Relaxed structures: GaNbO4

Films of GaNbO4 with (010) faces were cut to different thicknesses. Each has the bulk's composition, and bare surfaces. Indices refer to the conventional cell of the ordered crystal (Cmmm). On the tetragonal axes of the simpler crystal in which Ga and Nb aren't told apart, (010) is of the type {110}. The in-plane lattice was held at the bulk's, and all atoms relaxed.

The (010) surface of GaNbO4 (Cmmm), 6.7 Å film, relaxed in PBEsol:
12
Lattice="3.0132 0 0 0 6.48 0 0 0 18.9313" pbc="T T F"
O 0 0 6.428
Nb 1.507 0 7.589
O 1.507 1.999 7.714
O 1.507 4.481 7.714
Ga 0 3.24 8.047
O 0 0 8.996
O 0 3.24 9.935
Ga 0 0 10.884
O 1.507 1.241 11.217
O 1.507 5.239 11.217
Nb 1.507 3.24 11.342
O 0 3.24 12.503

The (010) surface of GaNbO4 (Cmmm), 10.0 Å film, relaxed in PBEsol:
18
Lattice="3.0132 0 0 0 6.48 0 0 0 22.2765" pbc="T T F"
O 0 0 6.56
Nb 1.507 0 7.729
O 1.507 2.012 7.677
O 1.507 4.468 7.677
Ga 0 3.24 7.904
O 0 0 9.12
O 0 3.24 9.842
Ga 0 0 11.138
O 1.507 1.296 11.138
Nb 1.507 3.24 11.138
O 1.507 5.184 11.138
O 0 3.24 12.434
O 0 0 13.156
Ga 0 3.24 14.372
Nb 1.507 0 14.548
O 1.507 2.012 14.599
O 1.507 4.468 14.599
O 0 0 15.717

The (010) surface of GaNbO4 (Cmmm), 13.4 Å film, relaxed in PBEsol:
24
Lattice="3.0132 0 0 0 6.48 0 0 0 25.6216" pbc="T T F"
O 0 0 6.448
Nb 1.507 0 7.614
O 1.507 2.007 7.674
O 1.507 4.473 7.674
Ga 0 3.24 7.961
O 0 0 9.01
O 0 3.24 9.875
Ga 0 0 10.951
O 1.507 1.275 11.107
O 1.507 5.205 11.107
Nb 1.507 3.24 11.222
O 0 3.24 12.463
O 0 0 13.159
Nb 1.507 0 14.399
O 1.507 1.965 14.515
O 1.507 4.514 14.515
Ga 0 3.24 14.671
O 0 0 15.747
O 0 3.24 16.612
Ga 0 0 17.661
O 1.507 1.233 17.948
O 1.507 5.247 17.948
Nb 1.507 3.24 18.008
O 0 3.24 19.174
